Relaxed structures: PtSi

Films of PtSi were cut with (001) or (100) faces. Each has the bulk's composition, and bare surfaces. The in-plane lattice was held at the bulk's, and all atoms relaxed.

The (100) surface of PtSi (Pnma), 11.2 Å film, relaxed in PBEsol (GPAW):
16
Lattice="3.6085 0 0 0 5.9279 0 0 0 23.3586" pbc="T T F"
Si 2.706 5.402 6.599
Pt 2.706 1.713 7.539
Pt 0.902 4.091 7.453
Si 0.902 0.47 8.391
Si 2.706 3.482 9.219
Pt 2.706 1.176 10.337
Pt 0.902 4.849 10.262
Si 0.902 2.528 11.224
Si 2.706 5.492 12.135
Pt 0.902 4.14 13.022
Pt 2.706 1.885 13.097
Si 0.902 0.518 14.14
Si 2.706 3.434 14.968
Pt 0.902 4.677 15.819
Pt 2.706 1.127 15.906
Si 0.902 2.438 16.76
